Crystal record: ZrTiSn2Te8 (Cm)

This crystal was derived from HfSnTe4 (Cmc21) by replacing Hf by Ti, then replacing 50% of the Ti by Zr in an ordered pattern.

Method
r2SCAN+rVV10: meta-GGA DFT (VASP), gave the structure
HSE06: hybrid DFT (VASP), at the r2SCAN+rVV10 geometry
rev-vdW-DF2: plane-wave DFT (VASP), relaxed for itself

Computing times, on virtual CPUs of a shared Intel Xeon server
Method | k-points | One run
r2SCAN+rVV10 (VASP) | 8×8×3 | 4.9 min on 16 CPUs
rev-vdW-DF2 (VASP) | 8×8×3 | 3.5 min on 16 CPUs
mBEEF (VASP) | 8×8×3 | 9.5 min on 8 CPUs
HSE06 (VASP) | 4×4×2 | 32 min on 16 CPUs
One run is the wall time to compute the 12-atom cell from scratch, at fixed geometry with those k-points, plus any analysis of its bands, orbitals and charges, which differs between methods. Semilocal runs correct the energies, forces and stresses of HSE06 (VASP) for a coarse k-mesh, and a single run's time leaves them out.

Spin-orbit coupling is left out of the properties listed below, though the crystal holds Te. The HSE06 k-mesh is coarse, which can put its gap about 0.05 eV off.

Structure
Monoclinic, Cm (No. 8), with a = 16.383 Å, b = 4.031 Å, c = 11.377 Å, β = 90.3°
Sn 2a (0.2761, 0, 0.1892), 2a (0.7268, 0, 0.6845)
Te 2a (0.1102, 0, 0.7321), 2a (0.8907, 0, 0.2439), 2a (0.2316, 0, 0.4337), 2a (0.7761, 0, 0.9292), 2a (0.3970, 0, 0.6839), 2a (0.6005, 0, 0.1810), 2a (0.4749, 0, 0.4746), 2a (0.5167, 0, 0.9714)
Zr 2a (0.1500, 0, 0.9981)
Ti 2a (0.8496, 0, 0.5043)

Properties
Property | r2SCAN+rVV10 | HSE06 | rev-vdW-DF2
Band gap (eV) | 0.20 | 0.57 | 0.00
Formation energy (eV/atom) | −0.551 | n/a | −0.468
Volume per atom (Å³) | 31.30 | n/a | 30.81